Computed properties of Au4Ge (P4/nbm)

The starting structure is a calculated one from the Alexandria database (agm003298118).

Method
Structure relaxed by r2SCAN in the program VASP. Relaxed separately: the hybrid HSE06 (our DFT code), PBEsol (VASP) and PBEsol+SOC (our DFT code).

Computing times, on virtual CPUs of a shared AMD EPYC server
Method | k-points | One run
r2SCAN (VASP) | 6×6×6 | not given
PBEsol (VASP) | 6×6×6 | not given
PBEsol+SOC (our DFT code) | 6×6×6 | 46 s on 2 CPUs
rMS-RPBEl (VASP) | 6×6×6 | not given
r2SCAN+SOC (our DFT code) | 6×6×6 | 80 s on 2 CPUs
HSE06 (our DFT code) | 6×6×6 | 50 s on 8 CPUs
HSEsol (our DFT code) | 6×6×6 | 46 s on 8 CPUs
One run is the wall time to compute the 10-atom cell from scratch, at fixed geometry with those k-points, plus any analysis of its bands, orbitals and charges, which differs between methods.

A machine-learned potential finds that this structure, once disturbed, distorts and gains at least 6 meV per atom. Optical values are for the mean permittivity over polarisations, from direct transitions, broadened by 0.1 eV or more, and lack excitons, local fields and phonons. They have a k-mesh of their own (10×10×10), which can leave them a few per cent off. Free electrons have Gaussian fillings of 0.2 eV here, and an assumed damping of 0.1 eV. In tests on known metals, the reflectance of orange or red light was typically 5 points off, but up to 30 in coloured ones such as copper and gold. In tests on known crystals, the index and extinction at 193 nm were typically 0.1 off, and at times 0.6. HSE06 tends to make a metal's bands too wide and its moments too large, so a GGA is often nearer to measurement. The density of states is a broadened average over interpolated bands, and can be 20% or more from the value at the Fermi level itself.

Structure
The crystal is tetragonal (P4/nbm). Its primitive cell in extended XYZ format, in Å:
10
Lattice="5.596 0 0 0 5.596 0 0 0 5.96" pbc="T T T"
Ge 0 0 0
Ge 2.798 2.798 0
Au 4.624 3.77 1.688
Au 3.77 4.624 4.272
Au 1.826 4.624 1.688
Au 0.972 3.77 4.272
Au 0.972 1.826 1.688
Au 1.826 0.972 4.272
Au 3.77 0.972 1.688
Au 4.624 1.826 4.272

Properties
Property | r2SCAN | HSE06 | PBEsol | PBEsol+SOC
Formation energy (eV/atom) | 0.079 | 0.093 | 0.059 | 0.063
Volume per atom (Å³) | 18.66 | 18.55 | 18.14 | 18.02
Reflectance at 589 nm (%) | 71.9 | n/a | 70.7 | n/a
Refractive index at 589 nm | 2.35 | n/a | 2.42 | n/a
Extinction coefficient at 193 nm | 1.77 | n/a | 1.81 | n/a
Density of states at E_F (states/eV per atom) | 0.21 | 0.14 | 0.23 | 0.26

It has no band gap in r2SCAN. It has none in HSE06 or HSEsol either.

Stability
At 0 K, the machine-learned potential PET-OMAD-S finds it unstable against strain. In r2SCAN it is unstable against its elements.